LaAuO2 (P-6m2)

This crystal was modelled from LaCuO2 (P3m1; itself made from ZnO by substitution) by replacing Cu by Au.

Structure relaxed by PBE in the program VASP. Relaxed separately: the machine-learned potential SevenNet-0.

Computing times, on virtual CPUs of a shared server
Method | k-points | One run
PBE (VASP) | 9×9×7 | not given
rSCAN (Quantum ESPRESSO) | 9×9×7 | 5.4 min on 4 CPUs
HSE06 (VASP) | 5×5×4 | not given
SevenNet-0 | n/a | under 1 s on 1 CPU
One run is the wall time to compute the 4-atom cell from scratch, at fixed geometry with those k-points, plus any analysis of its bands, orbitals and charges, which differs between methods.

A machine-learned potential finds that this structure, once disturbed, distorts and gains at least 203 meV per atom. The density of states is a broadened average over interpolated bands, and can be 20% or more from the value at the Fermi level itself. The Fermi velocity is from interpolated bands, which at times puts it 10 to 20% too low.

data_LaAuO2
_symmetry_space_group_name_H-M 'P-6m2'
_symmetry_Int_Tables_number 187
_cell_length_a 4.251
_cell_length_b 4.251
_cell_length_c 4.786
_cell_angle_alpha 90
_cell_angle_beta 90
_cell_angle_gamma 120
loop_
_atom_site_label
_atom_site_fract_x
_atom_site_fract_y
_atom_site_fract_z
O1 0 0 0.5
O2 0.6667 0.3333 0
Au1 0.6667 0.3333 0.5
La1 0 0 0

Property | PBE | SevenNet-0
Formation energy (eV/atom) | −1.747 | −1.777
Volume per atom (Å³) | 18.72 | 19.77
Density of states at E_F (states/eV per atom) | 0.29 | n/a
Mean Fermi velocity (10⁵ m/s) | 3.1 | n/a

It has no band gap in PBE, and the states at the Fermi level are mainly Au d and O p.

At 0 K, SevenNet-0 finds it unstable, with imaginary vibration at the zone centre (down to 105i cm⁻¹).